Crystal record: MnFe2PtNi4 (Amm2)

This crystal was derived from Mn3PtNi4 (Cmmm; itself made from NiMn by substitution) by replacing 66.7% of the Mn by Fe in an ordered pattern.

We optimised the atoms and lattice with plane-wave r2SCAN, keeping the symmetry. For comparison we relaxed it with the hybrid HSE06 and PBEsol.

Computing times, on virtual CPUs of a shared AMD EPYC server
Method | k-points | One run
r2SCAN | 8×8×11 | 3.3 min on 2 CPUs
PBEsol | 8×8×11 | 4.1 min on 1 CPU
r2SCAN+rVV10 | 8×8×11 | 1.9 min on 2 CPUs
HSE06 | 7×7×9 | 98 s on 16 CPUs
PBEsol+DMFT (w2dynamics) | 10×8×8 | not given
One run is the wall time to compute the 8-atom cell from scratch, at fixed geometry with those k-points, plus any analysis of its bands, orbitals and charges, which differs between methods. DMFT's k-points and times are for primitive cells, which can have fewer atoms, and one run covers its bands and all the iterations of its loop.

r2SCAN tends to overstate a metal's moments. The formation energy's elemental references include antiferromagnetic fcc Mn. HSE06 tends to make a metal's bands too wide and its moments too large, so a GGA is often nearer to measurement. Bulk MnFe2PtNi4 was computed with parallel spins. At its relaxed geometry under PBEsol, the lower of two antiparallel starts ends about 15 meV per magnetic atom higher, and no other order was tried. That test may not hold for r2SCAN, which finds much larger moments.

Method | Formation energy (eV/atom) | Spin moment per atom (μB) | Volume per atom (Å³) | Bulk modulus (GPa)
r2SCAN | −0.188 | 1.66 | 12.03 | 190
HSE06 | −0.309 | 1.77 | 12.44 | n/a
PBEsol | −0.073 | 1.42 | 11.51 | 209

It has no band gap in r2SCAN, and the states at the Fermi level are mainly Ni d and Fe d. It has none in HSE06 either. Dynamical mean-field theory (PBEsol+DMFT in w2dynamics; U = 6.6 eV and J = 0.82 eV on Fe d; U = 6 eV and J = 0.76 eV on Mn d; U = 8.5 eV and J = 0.93 eV on Ni d) describes the paramagnet at 600 K. Such results depend on U and J. The paramagnet is a bad metal, in which d electrons of Fe and Mn scatter too strongly to form quasiparticles, so it has no mass enhancement. It has unscreened d moments of up to 3.5 μB.

At 0 K, PBEsol finds no imaginary vibration at the zone centre. Its r2SCAN energy of mixing from Mn3PtNi4 and Fe3PtNi4 in the Cmmm structure is +11 meV/atom.

The crystal is orthorhombic (Amm2). Its primitive cell in extended XYZ format, in Å:
8
Lattice="2.6281 -5.2296 0 2.6281 5.2296 0 0 0 3.4998" pbc="T T T"
Fe 2.628 0.016 0
Fe 2.628 2.65 0
Mn 2.628 -2.638 0
Ni 1.329 -1.32 1.75
Ni 3.927 -1.32 1.75
Ni 1.369 1.31 1.75
Ni 3.888 1.31 1.75
Pt 2.628 5.221 0